Orthorhombic MgAuAg3 from first principles

The starting structure is a calculated one from the Alexandria database (agm005815040).

How was it computed?
The geometry is from r2SCAN (our DFT code, 500 eV cutoff) under symmetry constraints. Values from PBEsol (our DFT code) and the machine-learned potential MACE-MPA-0 follow a separate relaxation.

Computing times, on virtual CPUs of a shared AMD EPYC server
Method | k-points | One run
r2SCAN (our DFT code) | 8×7×7 | 92 s on 2 CPUs
r2SCAN (VASP) | 8×7×7 | not given
PBEsol (our DFT code) | 8×7×7 | 83 s on 1 CPU
MS-PBEl (VASP) | 8×7×7 | not given
r2SCAN+SOC (our DFT code) | 8×7×7 | 91 s on 6 CPUs
HSE06 (our DFT code) | 8×7×7 | 59 s on 16 CPUs
MACE-MPA-0 | n/a | under 1 s on 1 CPU
One run is the wall time to compute the 10-atom cell from scratch, at fixed geometry with those k-points, plus any analysis of its bands, orbitals and charges, which differs between methods.

The density of states is a broadened average over interpolated bands, and can be 20% or more from the value at the Fermi level itself.

Where are the atoms?
Orthorhombic, Cmcm (No. 63), with a = 4.032 Å, b = 21.082 Å, c = 4.076 Å
Mg 4c (0, 0.1498, 3/4)
Ag 4c (0, 0.4504, 1/4), 4c (0, 0.2505, 1/4), 4c (0, 0.0498, 1/4)
Au 4c (0, 0.6492, 1/4)

What is known of its stability?
At 0 K, PBEsol finds no imaginary vibration at the zone centre.

What does the calculation predict?
Property | r2SCAN | PBEsol | MACE-MPA-0
Formation energy (eV/atom) | −0.214 | −0.235 | −0.224
Volume per atom (Å³) | 17.32 | 16.84 | 17.97
Bulk modulus (GPa) | n/a | 111 | 82
Density of states at E_F (states/eV per atom) | 0.29 | 0.29 | n/a
Shear modulus (GPa) | n/a | 37 | 27
Debye temperature from elasticity (K) | n/a | 241 | 210
Highest phonon at Γ (cm⁻¹) | n/a | 231 | 199

It has no band gap in r2SCAN. It has none in HSE06 either. The force field EAM disagrees on the highest TO phonon at Γ, giving 292 cm⁻¹.